WReP2 (P-6m2)

WReP2 was derived from WMoP2 (P-6m2; itself made from MoP by substitution) by replacing Mo by Re.

We optimised the atoms and lattice with plane-wave PBEsol in VASP, keeping the symmetry. We then ran SCAN (VASP) on the result. For comparison we relaxed it with the machine-learned potential PET-OMat-S.

Computing times, on virtual CPUs of a shared server
Method | k-points | One run
PBEsol (VASP) | 11×11×2 | 5.6 min on 2 CPUs
SCAN (VASP) | 11×11×2 | 12 min on 2 CPUs
PET-OMat-S | n/a | under 1 s on 1 CPU
One run is the wall time to compute the 12-atom cell from scratch, at fixed geometry with those k-points, plus any analysis of its bands, orbitals and charges, which differs between methods.

The density of states is a broadened average over interpolated bands, and can be 20% or more from the value at the Fermi level itself. The formation energy's elemental references include orthorhombic P.

The crystal is hexagonal (P-6m2). Its primitive cell in POSCAR format:
WReP2
1.0
3.2489 0 0
-1.6244 2.8136 0
0 0 18.5996
P Re W
6 3 3
Direct
0.3333 0.6667 0.085
0.3333 0.6667 0.2541
0.3333 0.6667 0.4185
0.3333 0.6667 0.5815
0.3333 0.6667 0.7459
0.3333 0.6667 0.915
0 0 0.3378
0 0 0.5
0 0 0.6622
0 0 0
0 0 0.171
0 0 0.829

Formation energy (eV/atom): PBEsol gives −0.328, PET-OMat-S gives −0.292
Volume per atom (Å³): PBEsol gives 14.17, PET-OMat-S gives 14.45
Bulk modulus (GPa): PET-OMat-S gives 234
Density of states within 0.4 eV of E_F (states/eV per atom): PBEsol gives 0.44, SCAN gives 0.39

It has no band gap in PBEsol, and the states at the Fermi level are mainly Re d and W d.

At 0 K, PET-OMat-S finds no imaginary vibration in a supercell of 48 atoms.